Relaxed structures: Co6Zn3Si2Ge

Biaxial strain was applied to Co6Zn3Si2Ge in the (001) plane. Positive strain is tensile. Indices refer to the conventional cell of the ordered crystal (Cmmm). On the tetragonal axes of the simpler crystal in which Ge and Si aren't told apart, (001) is of the type {001}. The atoms and the rest of the lattice relaxed, so that the only stress is the imposed one.

Co6Zn3Si2Ge (Cmmm), relaxed in PBEsol (our DFT code):
{"group": "Cmmm", "cell": {"a": 3.876, "b": 11.633, "c": 5.854}, "sites": [["Co", "4k", 0, 0, 0.2714], ["Co", "8n", 0, 0.3313, 0.2727], ["Ge", "2c", 0, 0.5, 0.5], ["Si", "4j", 0, 0.1683, 0.5], ["Zn", "2b", 0, 0.5, 0], ["Zn", "4i", 0, 0.1662, 0]]}

Co6Zn3Si2Ge (Cmmm), relaxed in r2SCAN+SOC (our DFT code):
{"group": "Cmmm", "cell": {"a": 3.912, "b": 11.759, "c": 5.749}, "sites": [["Co", "4k", 0, 0, 0.2709], ["Co", "8n", 0, 0.3312, 0.2719], ["Ge", "2c", 0, 0.5, 0.5], ["Si", "4j", 0, 0.1683, 0.5], ["Zn", "2b", 0, 0.5, 0], ["Zn", "4i", 0, 0.1661, 0]]}

Co6Zn3Si2Ge (Cmmm), relaxed in OFR2 (VASP):
{"group": "Cmmm", "cell": {"a": 3.885, "b": 11.668, "c": 5.815}, "sites": [["Co", "4k", 0, 0, 0.2714], ["Co", "8n", 0, 0.3313, 0.2726], ["Ge", "2c", 0, 0.5, 0.5], ["Si", "4j", 0, 0.1683, 0.5], ["Zn", "2b", 0, 0.5, 0], ["Zn", "4i", 0, 0.1662, 0]]}

Co6Zn3Si2Ge (Cmmm), relaxed in HSE12 (our DFT code):
{"group": "Cmmm", "cell": {"a": 3.903, "b": 11.682, "c": 5.739}, "sites": [["Co", "4k", 0, 0, 0.2753], ["Co", "8n", 0, 0.3309, 0.2767], ["Ge", "2c", 0, 0.5, 0.5], ["Si", "4j", 0, 0.1678, 0.5], ["Zn", "2b", 0, 0.5, 0], ["Zn", "4i", 0, 0.1661, 0]]}

Co6Zn3Si2Ge (Cmmm), -2% biaxial strain in the (001) plane, relaxed in r2SCAN (our DFT code) (doubtful: two programs disagree under PBEsol):
{"group": "Cmmm", "cell": {"a": 3.834, "b": 11.522, "c": 5.963}, "sites": [["Co", "4k", 0, 0, 0.2733], ["Co", "8n", 0, 0.3314, 0.2747], ["Ge", "2c", 0, 0.5, 0.5], ["Si", "4j", 0, 0.1685, 0.5], ["Zn", "2b", 0, 0.5, 0], ["Zn", "4i", 0, 0.1664, 0]]}

Co6Zn3Si2Ge (Cmmm), -2% biaxial strain in the (001) plane, relaxed in PBEsol (our DFT code) (doubtful: two programs disagree under PBEsol):
{"group": "Cmmm", "cell": {"a": 3.798, "b": 11.401, "c": 6.054}, "sites": [["Co", "4k", 0, 0, 0.2734], ["Co", "8n", 0, 0.3315, 0.275], ["Ge", "2c", 0, 0.5, 0.5], ["Si", "4j", 0, 0.1685, 0.5], ["Zn", "2b", 0, 0.5, 0], ["Zn", "4i", 0, 0.1664, 0]]}

Co6Zn3Si2Ge (Cmmm), -2% biaxial strain in the (001) plane, relaxed in HSE12 (our DFT code):
{"group": "Cmmm", "cell": {"a": 3.825, "b": 11.449, "c": 5.89}, "sites": [["Co", "4k", 0, 0, 0.2775], ["Co", "8n", 0, 0.3314, 0.2787], ["Ge", "2c", 0, 0.5, 0.5], ["Si", "4j", 0, 0.1687, 0.5], ["Zn", "2b", 0, 0.5, 0], ["Zn", "4i", 0, 0.1668, 0]]}

Co6Zn3Si2Ge (Cmmm), -1% biaxial strain in the (001) plane, relaxed in r2SCAN (our DFT code):
{"group": "Cmmm", "cell": {"a": 3.873, "b": 11.64, "c": 5.859}, "sites": [["Co", "4k", 0, 0, 0.2721], ["Co", "8n", 0, 0.3313, 0.2734], ["Ge", "2c", 0, 0.5, 0.5], ["Si", "4j", 0, 0.1685, 0.5], ["Zn", "2b", 0, 0.5, 0], ["Zn", "4i", 0, 0.1662, 0]]}

Co6Zn3Si2Ge (Cmmm), -1% biaxial strain in the (001) plane, relaxed in PBEsol (our DFT code):
{"group": "Cmmm", "cell": {"a": 3.837, "b": 11.517, "c": 5.956}, "sites": [["Co", "4k", 0, 0, 0.2725], ["Co", "8n", 0, 0.3314, 0.2739], ["Ge", "2c", 0, 0.5, 0.5], ["Si", "4j", 0, 0.1684, 0.5], ["Zn", "2b", 0, 0.5, 0], ["Zn", "4i", 0, 0.1664, 0]]}

Co6Zn3Si2Ge (Cmmm), -1% biaxial strain in the (001) plane, relaxed in HSE12 (our DFT code):
{"group": "Cmmm", "cell": {"a": 3.864, "b": 11.566, "c": 5.797}, "sites": [["Co", "4k", 0, 0, 0.2757], ["Co", "8n", 0, 0.3309, 0.2774], ["Ge", "2c", 0, 0.5, 0.5], ["Si", "4j", 0, 0.1677, 0.5], ["Zn", "2b", 0, 0.5, 0], ["Zn", "4i", 0, 0.166, 0]]}

Co6Zn3Si2Ge (Cmmm), +1% biaxial strain in the (001) plane, relaxed in r2SCAN (our DFT code):
{"group": "Cmmm", "cell": {"a": 3.951, "b": 11.875, "c": 5.67}, "sites": [["Co", "4k", 0, 0, 0.2701], ["Co", "8n", 0, 0.331, 0.2709], ["Ge", "2c", 0, 0.5, 0.5], ["Si", "4j", 0, 0.1683, 0.5], ["Zn", "2b", 0, 0.5, 0], ["Zn", "4i", 0, 0.166, 0]]}

Co6Zn3Si2Ge (Cmmm), +1% biaxial strain in the (001) plane, relaxed in PBEsol (our DFT code):
{"group": "Cmmm", "cell": {"a": 3.914, "b": 11.75, "c": 5.744}, "sites": [["Co", "4k", 0, 0, 0.2702], ["Co", "8n", 0, 0.3312, 0.2712], ["Ge", "2c", 0, 0.5, 0.5], ["Si", "4j", 0, 0.1682, 0.5], ["Zn", "2b", 0, 0.5, 0], ["Zn", "4i", 0, 0.1661, 0]]}

Co6Zn3Si2Ge (Cmmm), +1% biaxial strain in the (001) plane, relaxed in HSE12 (our DFT code):
{"group": "Cmmm", "cell": {"a": 3.942, "b": 11.799, "c": 5.683}, "sites": [["Co", "4k", 0, 0, 0.2747], ["Co", "8n", 0, 0.3308, 0.2759], ["Ge", "2c", 0, 0.5, 0.5], ["Si", "4j", 0, 0.168, 0.5], ["Zn", "2b", 0, 0.5, 0], ["Zn", "4i", 0, 0.1661, 0]]}

Co6Zn3Si2Ge (Cmmm), +2% biaxial strain in the (001) plane, relaxed in r2SCAN (our DFT code):
{"group": "Cmmm", "cell": {"a": 3.99, "b": 11.992, "c": 5.607}, "sites": [["Co", "4k", 0, 0, 0.2693], ["Co", "8n", 0, 0.3309, 0.27], ["Ge", "2c", 0, 0.5, 0.5], ["Si", "4j", 0, 0.1682, 0.5], ["Zn", "2b", 0, 0.5, 0], ["Zn", "4i", 0, 0.1659, 0]]}

Co6Zn3Si2Ge (Cmmm), +2% biaxial strain in the (001) plane, relaxed in PBEsol (our DFT code):
{"group": "Cmmm", "cell": {"a": 3.953, "b": 11.866, "c": 5.653}, "sites": [["Co", "4k", 0, 0, 0.2692], ["Co", "8n", 0, 0.331, 0.27], ["Ge", "2c", 0, 0.5, 0.5], ["Si", "4j", 0, 0.1681, 0.5], ["Zn", "2b", 0, 0.5, 0], ["Zn", "4i", 0, 0.166, 0]]}

Co6Zn3Si2Ge (Cmmm), +2% biaxial strain in the (001) plane, relaxed in r2SCAN+SOC (our DFT code):
{"group": "Cmmm", "cell": {"a": 3.991, "b": 11.994, "c": 5.607}, "sites": [["Co", "4k", 0, 0, 0.2693], ["Co", "8n", 0, 0.3309, 0.2699], ["Ge", "2c", 0, 0.5, 0.5], ["Si", "4j", 0, 0.1682, 0.5], ["Zn", "2b", 0, 0.5, 0], ["Zn", "4i", 0, 0.1659, 0]]}

Co6Zn3Si2Ge (Cmmm), +2% biaxial strain in the (001) plane, relaxed in OFR2 (VASP):
{"group": "Cmmm", "cell": {"a": 3.963, "b": 11.901, "c": 5.629}, "sites": [["Co", "4k", 0, 0, 0.2694], ["Co", "8n", 0, 0.3309, 0.2701], ["Ge", "2c", 0, 0.5, 0.5], ["Si", "4j", 0, 0.1681, 0.5], ["Zn", "2b", 0, 0.5, 0], ["Zn", "4i", 0, 0.1659, 0]]}

Co6Zn3Si2Ge (Cmmm), +2% biaxial strain in the (001) plane, relaxed in HSE06 (our DFT code):
{"group": "Cmmm", "cell": {"a": 3.989, "b": 11.96, "c": 5.644}, "sites": [["Co", "4k", 0, 0, 0.2736], ["Co", "8n", 0, 0.3307, 0.2746], ["Ge", "2c", 0, 0.5, 0.5], ["Si", "4j", 0, 0.168, 0.5], ["Zn", "2b", 0, 0.5, 0], ["Zn", "4i", 0, 0.166, 0]]}

Co6Zn3Si2Ge (Cmmm), +2% biaxial strain in the (001) plane, relaxed in HSE12 (our DFT code):
{"group": "Cmmm", "cell": {"a": 3.981, "b": 11.916, "c": 5.633}, "sites": [["Co", "4k", 0, 0, 0.274], ["Co", "8n", 0, 0.3306, 0.275], ["Ge", "2c", 0, 0.5, 0.5], ["Si", "4j", 0, 0.168, 0.5], ["Zn", "2b", 0, 0.5, 0], ["Zn", "4i", 0, 0.166, 0]]}

Co6Zn3Si2Ge (Cmmm), +2% biaxial strain in the (001) plane, other dimensions held, relaxed in r2SCAN (our DFT code):
{"group": "Cmmm", "cell": {"a": 3.99, "b": 11.992, "c": 5.75}, "sites": [["Co", "4k", 0, 0, 0.272], ["Co", "8n", 0, 0.3309, 0.2729], ["Ge", "2c", 0, 0.5, 0.5], ["Si", "4j", 0, 0.1683, 0.5], ["Zn", "2b", 0, 0.5, 0], ["Zn", "4i", 0, 0.166, 0]]}

Co6Zn3Si2Ge (Cmmm), +2% biaxial strain in the (001) plane, other dimensions held, relaxed in PBEsol (our DFT code):
{"group": "Cmmm", "cell": {"a": 3.953, "b": 11.866, "c": 5.854}, "sites": [["Co", "4k", 0, 0, 0.2727], ["Co", "8n", 0, 0.3311, 0.2737], ["Ge", "2c", 0, 0.5, 0.5], ["Si", "4j", 0, 0.1683, 0.5], ["Zn", "2b", 0, 0.5, 0], ["Zn", "4i", 0, 0.1662, 0]]}

Co6Zn3Si2Ge (Cmmm), +2% biaxial strain in the (001) plane, other dimensions held, relaxed in HSE12 (our DFT code):
{"group": "Cmmm", "cell": {"a": 3.981, "b": 11.916, "c": 5.739}, "sites": [["Co", "4k", 0, 0, 0.2763], ["Co", "8n", 0, 0.3306, 0.2775], ["Ge", "2c", 0, 0.5, 0.5], ["Si", "4j", 0, 0.168, 0.5], ["Zn", "2b", 0, 0.5, 0], ["Zn", "4i", 0, 0.1661, 0]]}
